Mg4SO3 (Amm2)

Mg4SO3 was built from MgS (P42/mnm) by replacing 75% of the S by O in an ordered pattern.

The geometry is from r2SCAN (our DFT code, 500 eV cutoff) under symmetry constraints. Values from the hybrid HSE06 (our DFT code) and PBEsol (our DFT code) follow a separate relaxation.

Computing times, on virtual CPUs of a shared AMD EPYC server
Method | k-points | One run
r2SCAN (our DFT code) | 4×4×6 | 26 s on 1 CPU
PBEsol (our DFT code) | 4×4×6 | 24 s on 1 CPU
r2SCAN+D3(BJ) (our DFT code) | 4×4×6 | 14 s on 1 CPU
SCAN+rVV10 (VASP) | 4×4×6 | not given
DSH (VASP) | 2×2×4 | not given
HSE06 (our DFT code) | 3×3×5 | 45 s on 1 CPU
One run is the wall time to compute the 8-atom cell from scratch, at fixed geometry with those k-points, plus any analysis of its bands, orbitals and charges, which differs between methods. One run of DSH (VASP) leaves out the run for its permittivity. Semilocal runs correct the energies, forces and stresses of HSE06 (our DFT code) for a coarse k-mesh, and a single run's time leaves them out.

The formation energy's elemental references include the S8 molecule. The HSE06 k-mesh is coarse, which can put its gap about 0.05 eV off.

The crystal is orthorhombic (Amm2). Its primitive cell in JSON:
{"lattice_angstrom": [[5.8486, -0.2653, 0.0], [-0.2653, 5.8486, 0.0], [0.0, 0.0, 3.4355]], "species": ["Mg", "Mg", "Mg", "Mg", "O", "O", "O", "S"], "fractional": [[0.2207, 0.165, 0.0], [0.835, 0.7793, 0.0], [0.3186, 0.6814, 0.5], [0.6392, 0.3608, 0.5], [0.1898, 0.8102, 0.0], [0.6744, 0.6901, 0.5], [0.3099, 0.3256, 0.5], [0.8124, 0.1876, 0.0]]}

At 0 K, r2SCAN finds no imaginary vibration at the zone centre, though PBEsol finds almost no stiffness against one strain. Its r2SCAN energy of mixing from MgS and MgO in the P42/mnm structure is +124 meV/atom.

Property | Method and value
Band gap (eV) | r2SCAN gives 2.35, HSE06 gives 2.90, PBEsol gives 1.63
Formation energy (eV/atom) | r2SCAN gives −2.412, HSE06 gives −2.276, PBEsol gives −2.211
Volume per atom (Å³) | r2SCAN gives 14.66, HSE06 gives 14.66, PBEsol gives 14.70
Mean static permittivity | r2SCAN gives 6.5, PBEsol gives 7.1

In r2SCAN the gap is direct; the valence edge is mainly S p; the conduction edge is mainly Mg s and O s. The hybrid DSH in the program VASP disagrees on the band gap, giving 4.27 eV.